Relaxed structures: MnCu4In

One point defect at a time was put into MnCu4In: Cu-on-Mn antisite; In-on-Cu antisite (site 2 of 2); Mn-on-In antisite. The perfect cell has 36 atoms. Its lattice was held, and the atoms relaxed.

MnCu4In (P63mc), spin-polarized, relaxed in r2SCAN:
{"group": "P6_3mc", "cell": {"a": 4.913, "c": 7.883}, "sites": [["Cu", "2a", 0, 0, 0.0639], ["Cu", "6c", 0.1694, 0.3387, 0.8139], ["In", "2b", "1/3", "2/3", 0.1253], ["Mn", "2b", "1/3", "2/3", 0.5]]}

A neutral Cu-on-Mn antisite in MnCu4In (P63mc), 36-atom cell, spin-polarized, relaxed in r2SCAN:
{"group": "P31m", "cell": {"a": 8.51, "c": 7.883}, "sites": [["Cu", "1a", 0, 0, 0.9894], ["Cu", "3c", 0, 0.1635, 0.6858], ["Cu", "3c", 0, 0.3324, 0.9364], ["Cu", "3c", 0, 0.3335, 0.4365], ["Cu", "3c", 0, 0.5027, 0.1855], ["Cu", "6d", 0.164, 0.8308, 0.1864], ["Cu", "6d", 0.1693, 0.5026, 0.6872], ["In", "1a", 0, 0, 0.3655], ["In", "2b", "1/3", "2/3", 0.3756], ["In", "3c", 0, 0.6713, 0.877], ["Mn", "2b", "1/3", "2/3", 0], ["Mn", "3c", 0, 0.6678, 0.5009]]}

A neutral Cu-on-Mn antisite in MnCu4In (P63mc), 36-atom cell, spin-polarized, relaxed in PBEsol:
{"group": "P31m", "cell": {"a": 8.435, "c": 7.817}, "sites": [["Cu", "1a", 0, 0, 0.9904], ["Cu", "3c", 0, 0.1635, 0.6854], ["Cu", "3c", 0, 0.3328, 0.9368], ["Cu", "3c", 0, 0.3338, 0.4367], ["Cu", "3c", 0, 0.503, 0.1856], ["Cu", "6d", 0.164, 0.8304, 0.1866], ["Cu", "6d", 0.1696, 0.5028, 0.6871], ["In", "1a", 0, 0, 0.3663], ["In", "2b", "1/3", "2/3", 0.375], ["In", "3c", 0, 0.6698, 0.8755], ["Mn", "2b", "1/3", "2/3", 0.0007], ["Mn", "3c", 0, 0.6678, 0.5012]]}

A neutral In-on-Cu antisite (site 2 of 2) in MnCu4In (P63mc), 36-atom cell, spin-polarized, relaxed in r2SCAN:
36
Lattice="0 0 7.8834 0 8.5096 0 -7.3695 -4.2548 0" pbc="T T T"
Cu -2.548 4.308 0.444
Cu -4.924 0.006 0.496
Cu -0.011 0.006 0.496
In -2.503 1.336 0.942
In -7.321 1.499 0.942
In -4.919 -2.833 0.989
Cu -7.283 -2.873 2.487
Cu -6.067 -0.766 2.487
Cu -3.644 -0.681 2.477
Cu -1.246 -0.72 2.476
Cu -4.913 1.439 2.476
Cu -6.146 3.496 2.477
In -1.204 3.532 2.46
Cu -3.781 3.562 2.462
Cu -2.519 5.749 2.462
Mn -4.914 -2.836 3.959
Mn -2.493 1.333 3.994
Mn -7.314 1.492 3.994
Cu -4.907 0.006 4.453
Cu -2.526 4.295 4.476
Cu -0.002 8.502 4.453
In -4.896 2.844 4.935
In -2.454 7.073 4.935
In -7.32 -1.447 5.015
Cu -4.906 -1.436 6.426
Cu -6.156 0.731 6.414
Cu -3.667 0.719 6.408
Cu -1.254 0.711 6.414
Cu -2.447 2.81 6.414
Cu -6.123 4.967 6.426
Cu -3.731 4.99 6.395
Cu -1.201 4.969 6.414
Cu 0 7.071 6.408
Mn -7.323 -1.445 7.841
Mn -4.897 2.85 7.876
Mn -2.46 7.071 7.876

A neutral In-on-Cu antisite (site 2 of 2) in MnCu4In (P63mc), 36-atom cell, spin-polarized, relaxed in PBEsol:
36
Lattice="0 0 7.8165 0 8.4352 0 -7.3051 -4.2176 0" pbc="T T T"
Cu -2.517 4.265 0.44
Cu -4.883 0.007 0.487
Cu -0.013 0.007 0.487
In -2.48 1.328 0.931
In -7.26 1.483 0.931
In -4.877 -2.808 0.98
Cu -3.748 3.531 2.436
In -1.187 3.497 2.449
Cu -2.497 5.698 2.436
Cu -7.214 -2.848 2.468
Cu -6.011 -0.764 2.468
Cu -3.608 -0.671 2.454
Cu -1.236 -0.714 2.454
Cu -4.869 1.427 2.454
Cu -6.093 3.46 2.454
Mn -4.875 -2.809 3.931
Mn -2.467 1.321 3.962
Mn -7.247 1.476 3.962
Cu -4.861 0.006 4.412
Cu -2.515 4.264 4.43
Cu -0.001 8.425 4.412
In -4.855 2.818 4.9
In -2.433 7.013 4.9
In -7.258 -1.433 4.986
Cu -3.7 4.948 6.344
Cu -4.865 -1.424 6.371
Cu -6.103 0.726 6.356
Cu -3.635 0.715 6.351
Cu -1.246 0.705 6.356
Cu -2.427 2.785 6.354
Cu -6.069 4.925 6.371
Cu -1.19 4.927 6.354
Cu -0.001 7.008 6.351
Mn -7.264 -1.429 7.785
Mn -4.854 2.825 7.814
Mn -2.438 7.009 7.814

A neutral Mn-on-In antisite in MnCu4In (P63mc), 36-atom cell, spin-polarized, relaxed in r2SCAN:
{"group": "P31m", "cell": {"a": 8.51, "c": 7.883}, "sites": [["Cu", "3c", 0, 0.1629, 0.6838], ["Cu", "3c", 0, 0.3283, 0.4351], ["Cu", "3c", 0, 0.3337, 0.9363], ["Cu", "3c", 0, 0.5026, 0.1875], ["Cu", "6d", 0.1619, 0.8325, 0.1875], ["Cu", "6d", 0.1691, 0.5023, 0.685], ["In", "2b", "1/3", "2/3", 0.3745], ["In", "3c", 0, 0.6667, 0.8749], ["Mn", "1a", 0, 0, 0.0057], ["Mn", "1a", 0, 0, 0.3769], ["Mn", "2b", "1/3", "2/3", 0.9994], ["Mn", "3c", 0, 0.6726, 0.4987]]}

A neutral Mn-on-In antisite in MnCu4In (P63mc), 36-atom cell, spin-polarized, relaxed in PBEsol:
{"group": "P31m", "cell": {"a": 8.435, "c": 7.817}, "sites": [["Cu", "3c", 0, 0.1626, 0.6832], ["Cu", "3c", 0, 0.3275, 0.4356], ["Cu", "3c", 0, 0.3332, 0.9364], ["Cu", "3c", 0, 0.5024, 0.1872], ["Cu", "6d", 0.1612, 0.8324, 0.1878], ["Cu", "6d", 0.1692, 0.5027, 0.6851], ["In", "2b", "1/3", "2/3", 0.3738], ["In", "3c", 0, 0.6673, 0.8736], ["Mn", "1a", 0, 0, 0.01], ["Mn", "1a", 0, 0, 0.378], ["Mn", "2b", "1/3", "2/3", 0.0002], ["Mn", "3c", 0, 0.6752, 0.4975]]}
